Cubic CrAsSe from first principles

The starting structure is a calculated one from the Alexandria database (agm002207120).

Our DFT code relaxed the cell in PBEsol, with our DFT code's soft PAW datasets, plane waves to 420 eV, Gaussian smearing of 0.02 eV. That geometry also served for the hybrid HSE06 (our DFT code). A copy was also relaxed with the machine-learned potential MACE-MPA-0.

Computing times, on virtual CPUs of a shared AMD EPYC server
Method | k-points | One run
PBEsol (our DFT code) | 4×4×4 | 53 s on 1 CPU
r2SCAN (our DFT code) | 4×4×4 | 58 s on 1 CPU
mBEEF (VASP) | 4×4×4 | not given
HSE06 (our DFT code) | 2×2×2 | 1.7 min on 1 CPU
HSE12 (VASP) | 2×2×2 | not given
MACE-MPA-0 | n/a | under 1 s on 1 CPU
PBEsol+DMFT (w2dynamics) | 6×6×6 | not given
One run is the wall time to compute the 12-atom cell from scratch, at fixed geometry with those k-points, plus any analysis of its bands, orbitals and charges, which differs between methods. DMFT's k-points and times are for primitive cells, which can have fewer atoms, and one run covers its bands and all the iterations of its loop.

Bulk CrAsSe was computed with parallel spins. At its relaxed geometry under PBEsol, the lower of two antiparallel starts ends about 60 meV per magnetic atom higher, and no other order was tried.

Band gap (eV): PBEsol gives 0.71, HSE06 gives 1.73
Formation energy (eV/atom): PBEsol gives −0.256, MACE-MPA-0 gives −0.202
Spin moment per atom (μB): PBEsol gives 1.00, HSE06 gives 1.00
Volume per atom (Å³): PBEsol gives 18.24, MACE-MPA-0 gives 19.42
Bulk modulus (GPa): PBEsol gives 100, MACE-MPA-0 gives 62
Harmonic-mean electron mass (m_e): PBEsol gives 0.390

In PBEsol the valence edge is mainly As p, Se p and Cr d; the conduction edge is mainly Cr d. r2SCAN in our DFT code disagrees on the formation energy, giving −0.520 eV/atom. Dynamical mean-field theory (PBEsol+DMFT in w2dynamics; U = 4.5 eV and J = 0.7 eV on Cr d; a static U of 2 eV on As p and 3 eV on Se p) describes the paramagnet at 600 K. Such results depend on U and J, and a gap is typically 0.6 eV off. The paramagnet is an insulator, whose states are 32% Cr d just below the gap and 67% just above. It has a gap of about 1.0 eV and unscreened d moments of up to 3.3 μB.

At 0 K, PBEsol finds no imaginary vibration at the zone centre.

data_CrAsSe
_symmetry_space_group_name_H-M 'P213'
_symmetry_Int_Tables_number 198
_cell_length_a 6.026
_cell_length_b 6.026
_cell_length_c 6.026
_cell_angle_alpha 90
_cell_angle_beta 90
_cell_angle_gamma 90
loop_
_atom_site_label
_atom_site_fract_x
_atom_site_fract_y
_atom_site_fract_z
Cr1 0.0011 0.0011 0.0011
As1 0.119 0.881 0.381
Se1 0.3848 0.3848 0.3848

Cr has 3 As at 2.50 and 3 Se at 2.52 Å.